Relaxed structures: BaAgSi

Films of BaAgSi with (100) faces were cut to different thicknesses. Each has the bulk's composition, and bare surfaces. Indices refer to the conventional cell of the ordered crystal (Immm). The in-plane lattice was held at the bulk's, and all atoms relaxed.

BaAgSi (Immm), relaxed in PBEsol:
{"group": "Immm", "cell": {"a": 4.473, "b": 7.593, "c": 9.482}, "sites": [["Ag", "4g", 0, 0.3086, 0], ["Ba", "4i", 0, 0, 0.2637], ["Si", "4h", 0, 0.3477, 0.5]]}

The (100) surface of BaAgSi (Immm), 4.5 Å film, relaxed in r2SCAN:
12
Lattice="7.6824 0 0 0 9.6729 0 0 0 15.2365" pbc="T T F"
Ag 1.352 4.836 6.264
Ag 6.33 4.836 6.264
Ba 3.841 2.136 6.635
Ba 3.841 7.537 6.635
Si 1.132 0 6.876
Si 6.55 0 6.876
Si 2.709 4.836 8.36
Si 4.974 4.836 8.36
Ba 0 2.701 8.602
Ba 0 6.972 8.602
Ag 2.489 0 8.972
Ag 5.193 0 8.972

The (100) surface of BaAgSi (Immm), 4.5 Å film, relaxed in PBEsol:
12
Lattice="7.5935 0 0 0 9.4822 0 0 0 15.2365" pbc="T T F"
Ag 1.342 4.741 6.296
Ag 6.251 4.741 6.296
Ba 3.797 2.099 6.656
Ba 3.797 7.383 6.656
Si 1.132 0 6.848
Si 6.462 0 6.848
Si 2.665 4.741 8.388
Si 4.928 4.741 8.388
Ba 0 2.642 8.581
Ba 0 6.84 8.581
Ag 2.454 0 8.94
Ag 5.139 0 8.94

The (100) surface of BaAgSi (Immm), 6.7 Å film, relaxed in r2SCAN:
18
Lattice="7.6824 0 0 0 9.6729 0 0 0 17.4731" pbc="T T F"
Ba 3.841 2.309 6.524
Ba 3.841 7.364 6.524
Si 1.117 0 6.551
Si 6.566 0 6.551
Ag 1.342 4.836 6.604
Ag 6.34 4.836 6.604
Ag 2.393 0 8.737
Ag 5.289 0 8.737
Ba 0 2.554 8.737
Si 2.7 4.836 8.737
Si 4.983 4.836 8.737
Ba 0 7.119 8.737
Si 1.117 0 10.922
Si 6.566 0 10.922
Ba 3.841 2.309 10.949
Ag 1.342 4.836 10.869
Ag 6.34 4.836 10.869
Ba 3.841 7.364 10.949

The (100) surface of BaAgSi (Immm), 6.7 Å film, relaxed in PBEsol:
18
Lattice="7.5935 0 0 0 9.4822 0 0 0 17.4731" pbc="T T F"
Ba 3.797 2.261 6.549
Ba 3.797 7.221 6.549
Si 1.12 0 6.573
Si 6.474 0 6.573
Ag 1.333 4.741 6.622
Ag 6.261 4.741 6.622
Ag 2.382 0 8.737
Ag 5.211 0 8.737
Ba 0 2.504 8.737
Si 2.661 4.741 8.737
Si 4.932 4.741 8.737
Ba 0 6.978 8.737
Si 1.12 0 10.9
Si 6.474 0 10.9
Ba 3.797 2.261 10.924
Ag 1.333 4.741 10.851
Ag 6.261 4.741 10.851
Ba 3.797 7.221 10.924

The (100) surface of BaAgSi (Immm), 8.9 Å film, relaxed in r2SCAN:
24
Lattice="7.6824 0 0 0 9.6729 0 0 0 19.7096" pbc="T T F"
Ba 3.841 2.25 6.547
Ba 3.841 7.423 6.547
Si 1.12 0 6.609
Si 6.562 0 6.609
Ag 1.351 4.836 6.553
Ag 6.331 4.836 6.553
Ba 0 2.535 8.718
Si 2.697 4.836 8.689
Si 4.986 4.836 8.689
Ba 0 7.138 8.718
Ag 2.403 0 8.815
Ag 5.279 0 8.815
Ag 1.438 4.836 10.895
Ag 6.244 4.836 10.895
Si 1.145 0 11.021
Si 6.538 0 11.021
Ba 3.841 2.301 10.992
Ba 3.841 7.372 10.992
Si 2.721 4.836 13.101
Si 4.962 4.836 13.101
Ag 2.49 0 13.157
Ag 5.193 0 13.157
Ba 0 2.586 13.162
Ba 0 7.087 13.162

The (100) surface of BaAgSi (Immm), 8.9 Å film, relaxed in PBEsol:
24
Lattice="7.5935 0 0 0 9.4822 0 0 0 19.7096" pbc="T T F"
Si 1.126 0 6.642
Si 6.468 0 6.642
Ba 3.797 2.207 6.596
Ag 1.343 4.741 6.583
Ag 6.251 4.741 6.583
Ba 3.797 7.275 6.596
Ba 0 2.489 8.722
Si 2.656 4.741 8.707
Si 4.937 4.741 8.707
Ba 0 6.993 8.722
Ag 2.383 0 8.823
Ag 5.21 0 8.823
Ag 1.413 4.741 10.886
Ag 6.18 4.741 10.886
Si 1.14 0 11.002
Si 6.453 0 11.002
Ba 3.797 2.252 10.988
Ba 3.797 7.23 10.988
Ag 2.454 0 13.126
Ag 5.14 0 13.126
Ba 0 2.534 13.114
Si 2.671 4.741 13.068
Si 4.923 4.741 13.068
Ba 0 6.948 13.114
